Trigonal TaTi2Se4Te2 from first principles

This crystal was built from TaMo2Se4Te2 (P3m1) by replacing Mo by Ti.

How was it computed?
Structure relaxed by r2SCAN+D3(BJ) in the program VASP. Relaxed separately: rev-vdW-DF2 (VASP).

Computing times, on virtual CPUs of a shared AMD EPYC server
Method | k-points | One run
r2SCAN+D3(BJ) (VASP) | 12×12×2 | 4.2 min on 4 CPUs
rev-vdW-DF2 (VASP) | 12×12×2 | 2.4 min on 12 CPUs
SCAN+rVV10 (VASP) | 12×12×2 | 4 min on 12 CPUs
One run is the wall time to compute the 9-atom cell from scratch, at fixed geometry with those k-points, plus any analysis of its bands, orbitals and charges, which differs between methods.

A machine-learned potential finds that this structure, once disturbed, distorts and gains at least 18 meV per atom. The density of states is a broadened average over interpolated bands, and can be 20% or more from the value at the Fermi level itself.

Where are the atoms?
The crystal is trigonal (P3m1). Its primitive cell in fractional coordinates:
a, b, c = 3.551, 3.551, 20.18 Å; α, β, γ = 90°, 90°, 120°
Se 0 0 0.5916
Se 0 0 0.7481
Se 0.3333 0.6667 0.2804
Se 0.3333 0.6667 0.4372
Ti 0 0 0.3588
Ti 0.3333 0.6667 0.6694
Te 0.3333 0.6667 0.0918
Te 0.3333 0.6667 0.9069
Ta 0 0 0.9991

What does the calculation predict?
Method | Formation energy (eV/atom) | Volume per atom (Å³) | Density of states at E_F (states/eV per atom)
r2SCAN+D3(BJ) | −0.884 | 24.48 | 0.69
rev-vdW-DF2 | −0.763 | 24.16 | 0.84

It has no band gap in r2SCAN+D3(BJ), and the states at the Fermi level are mainly Ti d and Ta d.